Crystal record: LiNbIrAl (F-43m)

The starting structure is a calculated one from the Open Quantum Materials Database.

Method
We optimised the atoms and lattice with plane-wave PBEsol in GPAW, keeping the symmetry. For comparison we relaxed it with the hybrid HSE06 (VASP), the machine-learned potential PET-OMAD-S and r2SCAN (GPAW).

Computing times, on virtual CPUs of a shared AMD EPYC server
Method | k-points | One run
PBEsol (GPAW) | 8×8×8 | 47 s on 1 CPU
r2SCAN (GPAW) | 8×8×8 | 64 s on 2 CPUs
MVS (VASP) | 8×8×8 | not given
HSE06 (VASP) | 4×4×4 | not given
HSE12 (VASP) | 4×4×4 | not given
RPA@r2SCAN (VASP) | n/a | not given
PET-OMAD-S | n/a | under 1 s on 1 CPU
PBEsol+DMFT (w2dynamics) | 18×18×18 | not given
One run is the wall time to compute the 4-atom cell from scratch, at fixed geometry with those k-points, plus any analysis of its bands, orbitals and charges, which differs between methods. Semilocal runs correct the energies, forces and stresses of HSE06 (VASP) and HSE12 (VASP) for a coarse k-mesh, and a single run's time leaves them out. The RPA's time for a cell covers about twenty starts of its program, on the primitive cell and several k-meshes, which count as one run. DMFT's k-points and times are for primitive cells, which can have fewer atoms, and one run covers its bands and all the iterations of its loop.

Spin-orbit coupling is left out of the properties listed below, though the crystal holds Ir. The HSE06 k-mesh is coarse, which can put its gap about 0.1 eV off.

Structure
The crystal is cubic (F-43m). Its primitive cell in JSON:
{"lattice_angstrom": [[0.0, 3.0577, 3.0577], [3.0577, 0.0, 3.0577], [3.0577, 3.0577, 0.0]], "species": ["Li", "Al", "Nb", "Ir"], "fractional": [[0.0, 0.0, 0.0], [0.25, 0.25, 0.25], [0.75, 0.75, 0.75], [0.5, 0.5, 0.5]]}

Properties
Band gap (eV): PBEsol gives 0.03, HSE06 gives 0.67, r2SCAN gives 0.29
Formation energy (eV/atom): PBEsol gives −0.636, HSE06 gives −0.836, PET-OMAD-S gives −0.591, r2SCAN gives −0.743
Volume per atom (Å³): PBEsol gives 14.29, HSE06 gives 14.28, PET-OMAD-S gives 14.34, r2SCAN gives 14.48
Bulk modulus (GPa): PBEsol gives 180, PET-OMAD-S gives 162, r2SCAN gives 181
Harmonic-mean electron mass (m_e): HSE06 gives 0.284
Harmonic-mean hole mass (m_e): HSE06 gives 0.26
Shear modulus (GPa): PBEsol gives 99, PET-OMAD-S gives 77, r2SCAN gives 100
Debye temperature from elasticity (K): PBEsol gives 446, PET-OMAD-S gives 394, r2SCAN gives 450
Highest TO phonon at Γ (cm⁻¹): PBEsol gives 459, PET-OMAD-S gives 434, r2SCAN gives 458

Dynamical mean-field theory (PBEsol+DMFT in w2dynamics; U = 3 eV and J = 0.48 eV on Nb d) describes the paramagnet at 600 K. Such results depend on U and J. The paramagnet is a semimetal, or has a gap too narrow to survive at this temperature. It has no large unscreened d moment.

Stability
At 0 K, PBEsol finds no imaginary vibration at the zone centre. The RPA's numerical error is about 5 meV per atom in a crystal with a clear gap and 15 in one without, or at times three times that, so it doesn't resolve smaller differences. In RPA@r2SCAN (VASP), at the PBEsol geometry and so with some strain energy, this crystal's formation energy from the elements is −0.686 eV/atom.